Relaxed structures: PtP

Biaxial strain was applied to PtP in the (0001) plane. Positive strain is tensile. The atoms and the rest of the lattice relaxed, so that the only stress is the imposed one.

PtP (R-3m), relaxed in r2SCAN (VASP):
{"group": "R-3m", "cell": {"a": 3.932, "c": 14.767}, "sites": [["P", "6c", 0, 0, 0.3951], ["Pt", "6c", 0, 0, 0.2263]]}

PtP (R-3m), relaxed in PBEsol (GPAW):
{"group": "R-3m", "cell": {"a": 3.907, "c": 14.688}, "sites": [["P", "6c", 0, 0, 0.3949], ["Pt", "6c", 0, 0, 0.2234]]}

PtP (R-3m), -1.5% biaxial strain in the (0001) plane, relaxed in r2SCAN (VASP):
{"group": "R-3m", "cell": {"a": 3.873, "c": 15.079}, "sites": [["P", "6c", 0, 0, 0.3948], ["Pt", "6c", 0, 0, 0.2243]]}

PtP (R-3m), -1.5% biaxial strain in the (0001) plane, relaxed in PBEsol (GPAW):
{"group": "R-3m", "cell": {"a": 3.849, "c": 15.01}, "sites": [["P", "6c", 0, 0, 0.3944], ["Pt", "6c", 0, 0, 0.2223]]}

PtP (R-3m), -3% biaxial strain in the (0001) plane, relaxed in r2SCAN (VASP):
{"group": "R-3m", "cell": {"a": 3.814, "c": 16.618}, "sites": [["P", "6c", 0, 0, 0.404], ["Pt", "6c", 0, 0, 0.2179]]}

PtP (R-3m), -3% biaxial strain in the (0001) plane, relaxed in PBEsol (GPAW):
{"group": "R-3m", "cell": {"a": 3.791, "c": 15.521}, "sites": [["P", "6c", 0, 0, 0.3949], ["Pt", "6c", 0, 0, 0.2206]]}

PtP (R-3m), -4.5% biaxial strain in the (0001) plane, relaxed in r2SCAN (VASP):
{"group": "R-3m", "cell": {"a": 3.755, "c": 17.176}, "sites": [["P", "6c", 0, 0, 0.4037], ["Pt", "6c", 0, 0, 0.217]]}

PtP (R-3m), -4.5% biaxial strain in the (0001) plane, relaxed in PBEsol (GPAW):
{"group": "R-3m", "cell": {"a": 3.732, "c": 16.224}, "sites": [["P", "6c", 0, 0, 0.3966], ["Pt", "6c", 0, 0, 0.2189]]}

PtP (R-3m), -4.5% biaxial strain in the (0001) plane, other dimensions held, relaxed in r2SCAN (VASP):
{"group": "R-3m", "cell": {"a": 3.755, "c": 14.766}, "sites": [["P", "6c", 0, 0, 0.3916], ["Pt", "6c", 0, 0, 0.2226]]}

PtP (R-3m), -4.5% biaxial strain in the (0001) plane, other dimensions held, relaxed in PBEsol (GPAW):
{"group": "R-3m", "cell": {"a": 3.732, "c": 14.679}, "sites": [["P", "6c", 0, 0, 0.3911], ["Pt", "6c", 0, 0, 0.2211]]}
